Tetragonal Li2PdI6 from first principles

This crystal was modelled from Cs2PdI6 (I4/mmm) by replacing Cs by Li.

Method
The geometry is from r2SCAN (VASP, 520 eV cutoff) under symmetry constraints. Single-point runs followed with the hybrid HSE03 (VASP). Values from PBE (VASP) follow a separate relaxation.

Computing times, on virtual CPUs of a shared server
Method | k-points | One run
r2SCAN (VASP) | 4×4×4 | not given
r2SCAN (GPAW) | 4×4×4 | 3.5 min on 8 CPUs
PBE (VASP) | 4×4×4 | not given
HSE03 (VASP) | 2×2×2 | not given
One run is the wall time to compute the 9-atom cell from scratch, at fixed geometry with those k-points, plus any analysis of its bands, orbitals and charges, which differs between methods.

A machine-learned potential finds that this structure, once disturbed, distorts and gains at least 191 meV per atom. Spin-orbit coupling is left out of the properties listed below, though the crystal holds I. The formation energy's elemental references include the I2 molecule.

Properties
Property | r2SCAN | HSE03 | PBE
Band gap (eV) | 0.13 | 0.48 | 0.00
Formation energy (eV/atom) | −0.643 | n/a | −0.521
Volume per atom (Å³) | 36.42 | n/a | 36.35
Highest TO phonon at Γ (cm⁻¹) | n/a | n/a | 204

Stability
At 0 K, PBE finds it unstable, with imaginary vibration at the zone centre (down to 189i cm⁻¹).

Structure
The crystal is tetragonal (I4/mmm). Its primitive cell in JSON:
{"lattice_angstrom": [[-4.3268, 4.3268, 4.3771], [4.3268, -4.3268, 4.3771], [4.3268, 4.3268, -4.3771]], "species": ["Pd", "I", "I", "I", "I", "I", "I", "Li", "Li"], "fractional": [[0.0, 0.0, 0.0], [0.7837, 0.2163, 0.0], [0.3341, 0.3341, 0.0], [0.7837, 0.7837, 0.5674], [0.2163, 0.7837, 0.0], [0.2163, 0.2163, 0.4326], [0.6659, 0.6659, 0.0], [0.75, 0.25, 0.5], [0.25, 0.75, 0.5]]}

Pd has 6 I at 2.65 to 2.92 Å.